BaFe2P2I2 (Immm)

This crystal was built from BaFe2P2Br2 (C2/m; itself made from BaFe2S4 by substitution) by replacing Br by I.

The geometry is from PBEsol (GPAW, 550 eV cutoff) under symmetry constraints. Single-point runs followed with PBEsol+U (VASP; U = 4.3 eV on Fe d).

Computing times, on virtual CPUs of a shared server
Method | k-points | One run
PBEsol (GPAW) | 8×8×7 | 6.6 min on 8 CPUs
PBEsol+U (VASP) | 8×8×7 | not given
r2SCAN (VASP) | 8×8×7 | not given
One run is the wall time to compute the 7-atom cell from scratch, at fixed geometry with those k-points, plus any analysis of its bands, orbitals and charges, which differs between methods.

An atom moved by 1.0 Å as the cell relaxed, so its bonds may not be those that it was built with. The cell's proportions changed by 52% as it relaxed. A machine-learned potential finds that this structure, once disturbed, distorts and gains at least 15 meV per atom. The density of states is a broadened average over interpolated bands, and can be 20% or more from the value at the Fermi level itself. The orbitals' densities at the program's own Fermi level add up to more than the PBEsol density of states. Two such values in three are over 10% too low, and some by half. The formation energy's elemental references include the I2 molecule and orthorhombic P. Bulk BaFe2P2I2 was computed with parallel spins. At its relaxed geometry under PBEsol, one antiparallel start ends about 15 meV per magnetic atom higher, and no other order was tried.

Method | Formation energy (eV/atom) | Spin moment per atom (μB) | Volume per atom (Å³) | Density of states at E_F (states/eV per atom)
PBEsol | −0.449 | 0.34 | 26.15 | 0.37
PBEsol+U | n/a | 0.67 | n/a | 0.48

It has no band gap in PBEsol, and the states at the Fermi level are mainly Fe d. Local-orbital PBE in the program SIESTA has no result, as its relaxation didn't settle in 14 steps. The machine-learned potential MACE-MPA-0 has no result, as it relaxes the crystal to another structure.

The crystal is orthorhombic (Immm). Its primitive cell in POSCAR format:
BaFe2P2I2
1.0
6.0561 -2.5456 1.1959
6.0561 2.5456 1.1959
-5.1795 0 4.9146
P Fe I Ba
2 2 2 1
Direct
0.5 0.5 0.7311
0.5 0.5 0.2689
0.7555 0.2445 0.5
0.2445 0.7555 0.5
0.2268 0.2268 0.7268
0.7732 0.7732 0.2732
0 0 0